Computed properties of LaPbO2Cl (I4mm)

The starting structure is a calculated one, made by putting other elements into a structure from the Materials Project or the Crystallography Open Database and relaxing it with the learned potential PET-OMat.

Structure relaxed by HSE06 in the program VASP. Also run on that structure: MVS (VASP). Relaxed separately: r2SCAN (VASP) and the machine-learned potential SevenNet-l3i5.

Computing times, on virtual CPUs of a shared Intel Xeon server
Method | k-points | One run
HSE06 (VASP) | 4×4×4 | 4.6 min on 12 CPUs
r2SCAN (VASP) | 7×7×7 | 3.4 min on 1 CPU
MVS (VASP) | 7×7×7 | 2.4 min on 1 CPU
DD-r2SCANH (VASP) | 4×4×4 | 6.9 min on 4 CPUs
SevenNet-l3i5 | n/a | under 1 s on 1 CPU
One run is the wall time to compute the 5-atom cell from scratch, at fixed geometry with those k-points, plus any analysis of its bands, orbitals and charges, which differs between methods. One run of DD-r2SCANH (VASP) leaves out the run for its permittivity. Semilocal runs correct the energies, forces and stresses of HSE06 (VASP) for a coarse k-mesh, and a single run's time leaves them out.

Spin-orbit coupling is left out of the properties listed below, though the crystal holds Pb. MVS is the meta-GGA “made very simple”, a forerunner of SCAN. The HSE06 k-mesh is coarse, which can put its gap about 0.05 eV off.

Property | Method and value
Band gap (eV) | HSE06 gives 4.10, r2SCAN gives 3.49, MVS gives 3.81
Formation energy (eV/atom) | HSE06 gives −2.440, r2SCAN gives −2.615, SevenNet-l3i5 gives −2.349
Volume per atom (Å³) | HSE06 gives 21.66, r2SCAN gives 20.98, SevenNet-l3i5 gives 22.40
Bulk modulus (GPa) | SevenNet-l3i5 gives 26
Harmonic-mean electron mass (m_e) | r2SCAN gives 0.522, MVS gives 0.513
Harmonic-mean hole mass (m_e) | r2SCAN gives 1.84, MVS gives 2.06
Shear modulus (GPa) | SevenNet-l3i5 gives 12

In HSE06 the gap is indirect.

At 0 K, PBEsol in the program VASP finds no imaginary vibration at the zone centre.

{"space_group": "I4mm (No. 107)", "abc_angstrom": [4.046, 4.046, 13.233], "angles": [90, 90, 90], "sites": [["O", "4b", 0, 0.5, 0.0901], ["Cl", "2a", 0, 0, 0.2995], ["La", "2a", 0, 0, 0.6781], ["Pb", "2a", 0, 0, 0.9995]]}

La has 4 Cl at 3.28 and 4 O at 2.33 Å; Pb has 4 O at 2.35 Å.